Relaxed structures: InGaAl2N4

Biaxial strain was applied to InGaAl2N4 in the (0001) plane. Positive strain is tensile. Indices refer to the conventional cell of the ordered crystal (R3m). The atoms and the rest of the lattice relaxed, so that the only stress is the imposed one.

InGaAl2N4 (R3m), relaxed in r2SCAN (VASP):
{"group": "R3m", "cell": {"a": 3.217, "c": 31.874}, "sites": [["Al", "3a", 0, 0, 0.2505], ["Al", "3a", 0, 0, 0.9952], ["Ga", "3a", 0, 0, 0.5042], ["In", "3a", 0, 0, 0.7485], ["N", "3a", 0, 0, 0.1916], ["N", "3a", 0, 0, 0.4441], ["N", "3a", 0, 0, 0.6799], ["N", "3a", 0, 0, 0.936]]}

InGaAl2N4 (R3m), relaxed in PBEsol (Quantum ESPRESSO):
{"group": "R3m", "cell": {"a": 3.216, "c": 31.824}, "sites": [["Al", "3a", 0, 0, 0.0045], ["Al", "3a", 0, 0, 0.7495], ["Ga", "3a", 0, 0, 0.4959], ["In", "3a", 0, 0, 0.2515], ["N", "3a", 0, 0, 0.064], ["N", "3a", 0, 0, 0.3197], ["N", "3a", 0, 0, 0.5561], ["N", "3a", 0, 0, 0.8087]]}

InGaAl2N4 (R3m), relaxed in LDA (VASP):
{"group": "R3m", "cell": {"a": 3.194, "c": 31.609}, "sites": [["Al", "3a", 0, 0, 0.0045], ["Al", "3a", 0, 0, 0.7496], ["Ga", "3a", 0, 0, 0.4959], ["In", "3a", 0, 0, 0.2515], ["N", "3a", 0, 0, 0.0641], ["N", "3a", 0, 0, 0.3198], ["N", "3a", 0, 0, 0.5559], ["N", "3a", 0, 0, 0.8088]]}

InGaAl2N4 (R3m), relaxed in rSCAN (VASP):
{"group": "R3m", "cell": {"a": 3.214, "c": 31.829}, "sites": [["Al", "3a", 0, 0, 0.2505], ["Al", "3a", 0, 0, 0.9952], ["Ga", "3a", 0, 0, 0.5043], ["In", "3a", 0, 0, 0.7485], ["N", "3a", 0, 0, 0.1916], ["N", "3a", 0, 0, 0.4441], ["N", "3a", 0, 0, 0.6799], ["N", "3a", 0, 0, 0.9359]]}

InGaAl2N4 (R3m), relaxed in SCAN+rVV10 (VASP):
{"group": "R3m", "cell": {"a": 3.21, "c": 31.799}, "sites": [["Al", "3a", 0, 0, 0.2506], ["Al", "3a", 0, 0, 0.9954], ["Ga", "3a", 0, 0, 0.5041], ["In", "3a", 0, 0, 0.7484], ["N", "3a", 0, 0, 0.1916], ["N", "3a", 0, 0, 0.444], ["N", "3a", 0, 0, 0.6799], ["N", "3a", 0, 0, 0.936]]}

InGaAl2N4 (R3m), -1.2% biaxial strain in the (0001) plane, relaxed in r2SCAN (VASP):
{"group": "R3m", "cell": {"a": 3.179, "c": 32.04}, "sites": [["Al", "3a", 0, 0, 0.2504], ["Al", "3a", 0, 0, 0.995], ["Ga", "3a", 0, 0, 0.5041], ["In", "3a", 0, 0, 0.748], ["N", "3a", 0, 0, 0.1919], ["N", "3a", 0, 0, 0.4444], ["N", "3a", 0, 0, 0.68], ["N", "3a", 0, 0, 0.9361]]}

InGaAl2N4 (R3m), -1.2% biaxial strain in the (0001) plane, relaxed in PBEsol (Quantum ESPRESSO):
{"group": "R3m", "cell": {"a": 3.178, "c": 32.001}, "sites": [["Al", "3a", 0, 0, 0.2504], ["Al", "3a", 0, 0, 0.9953], ["Ga", "3a", 0, 0, 0.504], ["In", "3a", 0, 0, 0.7481], ["N", "3a", 0, 0, 0.1916], ["N", "3a", 0, 0, 0.4442], ["N", "3a", 0, 0, 0.6804], ["N", "3a", 0, 0, 0.9362]]}

InGaAl2N4 (R3m), -1.2% biaxial strain in the (0001) plane, relaxed in LDA (VASP):
{"group": "R3m", "cell": {"a": 3.155, "c": 31.787}, "sites": [["Al", "3a", 0, 0, 0.0047], ["Al", "3a", 0, 0, 0.7497], ["Ga", "3a", 0, 0, 0.496], ["In", "3a", 0, 0, 0.2519], ["N", "3a", 0, 0, 0.0639], ["N", "3a", 0, 0, 0.3197], ["N", "3a", 0, 0, 0.5556], ["N", "3a", 0, 0, 0.8085]]}

InGaAl2N4 (R3m), -1.2% biaxial strain in the (0001) plane, relaxed in SCAN+rVV10 (VASP):
{"group": "R3m", "cell": {"a": 3.171, "c": 31.961}, "sites": [["Al", "3a", 0, 0, 0.2505], ["Al", "3a", 0, 0, 0.9952], ["Ga", "3a", 0, 0, 0.5041], ["In", "3a", 0, 0, 0.7479], ["N", "3a", 0, 0, 0.1919], ["N", "3a", 0, 0, 0.4443], ["N", "3a", 0, 0, 0.68], ["N", "3a", 0, 0, 0.9362]]}

InGaAl2N4 (R3m), -2.4% biaxial strain in the (0001) plane, relaxed in r2SCAN (VASP):
{"group": "R3m", "cell": {"a": 3.14, "c": 32.211}, "sites": [["Al", "3a", 0, 0, 0.0052], ["Al", "3a", 0, 0, 0.7497], ["Ga", "3a", 0, 0, 0.496], ["In", "3a", 0, 0, 0.2524], ["N", "3a", 0, 0, 0.0637], ["N", "3a", 0, 0, 0.3199], ["N", "3a", 0, 0, 0.5553], ["N", "3a", 0, 0, 0.8078]]}

InGaAl2N4 (R3m), -2.4% biaxial strain in the (0001) plane, relaxed in PBEsol (Quantum ESPRESSO):
{"group": "R3m", "cell": {"a": 3.139, "c": 32.181}, "sites": [["Al", "3a", 0, 0, 0.2503], ["Al", "3a", 0, 0, 0.9951], ["Ga", "3a", 0, 0, 0.5038], ["In", "3a", 0, 0, 0.7476], ["N", "3a", 0, 0, 0.1919], ["N", "3a", 0, 0, 0.4445], ["N", "3a", 0, 0, 0.6805], ["N", "3a", 0, 0, 0.9364]]}

InGaAl2N4 (R3m), -2.4% biaxial strain in the (0001) plane, relaxed in LDA (VASP):
{"group": "R3m", "cell": {"a": 3.117, "c": 31.968}, "sites": [["Al", "3a", 0, 0, 0.0049], ["Al", "3a", 0, 0, 0.7498], ["Ga", "3a", 0, 0, 0.4962], ["In", "3a", 0, 0, 0.2524], ["N", "3a", 0, 0, 0.0636], ["N", "3a", 0, 0, 0.3195], ["N", "3a", 0, 0, 0.5553], ["N", "3a", 0, 0, 0.8082]]}

InGaAl2N4 (R3m), -2.4% biaxial strain in the (0001) plane, relaxed in rSCAN (VASP):
{"group": "R3m", "cell": {"a": 3.137, "c": 32.17}, "sites": [["Al", "3a", 0, 0, 0.0052], ["Al", "3a", 0, 0, 0.7497], ["Ga", "3a", 0, 0, 0.496], ["In", "3a", 0, 0, 0.2524], ["N", "3a", 0, 0, 0.0637], ["N", "3a", 0, 0, 0.3199], ["N", "3a", 0, 0, 0.5553], ["N", "3a", 0, 0, 0.8078]]}

InGaAl2N4 (R3m), -2.4% biaxial strain in the (0001) plane, relaxed in SCAN+rVV10 (VASP):
{"group": "R3m", "cell": {"a": 3.133, "c": 32.132}, "sites": [["Al", "3a", 0, 0, 0.2502], ["Al", "3a", 0, 0, 0.9949], ["Ga", "3a", 0, 0, 0.5038], ["In", "3a", 0, 0, 0.7477], ["N", "3a", 0, 0, 0.1921], ["N", "3a", 0, 0, 0.4447], ["N", "3a", 0, 0, 0.6802], ["N", "3a", 0, 0, 0.9364]]}

InGaAl2N4 (R3m), -3.6% biaxial strain in the (0001) plane, relaxed in r2SCAN (VASP):
{"group": "R3m", "cell": {"a": 3.101, "c": 32.382}, "sites": [["Al", "3a", 0, 0, 0.0054], ["Al", "3a", 0, 0, 0.7498], ["Ga", "3a", 0, 0, 0.4962], ["In", "3a", 0, 0, 0.2528], ["N", "3a", 0, 0, 0.0634], ["N", "3a", 0, 0, 0.3198], ["N", "3a", 0, 0, 0.555], ["N", "3a", 0, 0, 0.8075]]}

InGaAl2N4 (R3m), -3.6% biaxial strain in the (0001) plane, relaxed in PBEsol (Quantum ESPRESSO):
{"group": "R3m", "cell": {"a": 3.101, "c": 32.365}, "sites": [["Al", "3a", 0, 0, 0.2501], ["Al", "3a", 0, 0, 0.9949], ["Ga", "3a", 0, 0, 0.5036], ["In", "3a", 0, 0, 0.7472], ["N", "3a", 0, 0, 0.1922], ["N", "3a", 0, 0, 0.4448], ["N", "3a", 0, 0, 0.6807], ["N", "3a", 0, 0, 0.9366]]}

InGaAl2N4 (R3m), -3.6% biaxial strain in the (0001) plane, relaxed in LDA (VASP):
{"group": "R3m", "cell": {"a": 3.079, "c": 32.153}, "sites": [["Al", "3a", 0, 0, 0.0052], ["Al", "3a", 0, 0, 0.75], ["Ga", "3a", 0, 0, 0.4964], ["In", "3a", 0, 0, 0.2528], ["N", "3a", 0, 0, 0.0634], ["N", "3a", 0, 0, 0.3193], ["N", "3a", 0, 0, 0.555], ["N", "3a", 0, 0, 0.8079]]}

InGaAl2N4 (R3m), -3.6% biaxial strain in the (0001) plane, relaxed in SCAN+rVV10 (VASP):
{"group": "R3m", "cell": {"a": 3.094, "c": 32.31}, "sites": [["Al", "3a", 0, 0, 0.0053], ["Al", "3a", 0, 0, 0.7499], ["Ga", "3a", 0, 0, 0.4963], ["In", "3a", 0, 0, 0.2527], ["N", "3a", 0, 0, 0.0634], ["N", "3a", 0, 0, 0.3197], ["N", "3a", 0, 0, 0.555], ["N", "3a", 0, 0, 0.8076]]}

InGaAl2N4 (R3m), -3.6% biaxial strain in the (0001) plane, other dimensions held, relaxed in r2SCAN (VASP):
{"group": "R3m", "cell": {"a": 3.101, "c": 31.874}, "sites": [["Al", "3a", 0, 0, 0.0052], ["Al", "3a", 0, 0, 0.7497], ["Ga", "3a", 0, 0, 0.496], ["In", "3a", 0, 0, 0.2527], ["N", "3a", 0, 0, 0.0636], ["N", "3a", 0, 0, 0.3199], ["N", "3a", 0, 0, 0.5551], ["N", "3a", 0, 0, 0.8077]]}

InGaAl2N4 (R3m), -3.6% biaxial strain in the (0001) plane, other dimensions held, relaxed in PBEsol (Quantum ESPRESSO):
{"group": "R3m", "cell": {"a": 3.101, "c": 31.824}, "sites": [["Al", "3a", 0, 0, 0.2503], ["Al", "3a", 0, 0, 0.9951], ["Ga", "3a", 0, 0, 0.5038], ["In", "3a", 0, 0, 0.7473], ["N", "3a", 0, 0, 0.192], ["N", "3a", 0, 0, 0.4446], ["N", "3a", 0, 0, 0.6805], ["N", "3a", 0, 0, 0.9364]]}

InGaAl2N4 (R3m), -3.6% biaxial strain in the (0001) plane, other dimensions held, relaxed in LDA (VASP):
{"group": "R3m", "cell": {"a": 3.079, "c": 31.609}, "sites": [["Al", "3a", 0, 0, 0.005], ["Al", "3a", 0, 0, 0.7498], ["Ga", "3a", 0, 0, 0.4961], ["In", "3a", 0, 0, 0.2527], ["N", "3a", 0, 0, 0.0636], ["N", "3a", 0, 0, 0.3196], ["N", "3a", 0, 0, 0.5551], ["N", "3a", 0, 0, 0.8081]]}

InGaAl2N4 (R3m), -3.6% biaxial strain in the (0001) plane, other dimensions held, relaxed in SCAN+rVV10 (VASP):
{"group": "R3m", "cell": {"a": 3.094, "c": 31.801}, "sites": [["Al", "3a", 0, 0, 0.0051], ["Al", "3a", 0, 0, 0.7495], ["Ga", "3a", 0, 0, 0.496], ["In", "3a", 0, 0, 0.253], ["N", "3a", 0, 0, 0.0635], ["N", "3a", 0, 0, 0.32], ["N", "3a", 0, 0, 0.5553], ["N", "3a", 0, 0, 0.8076]]}
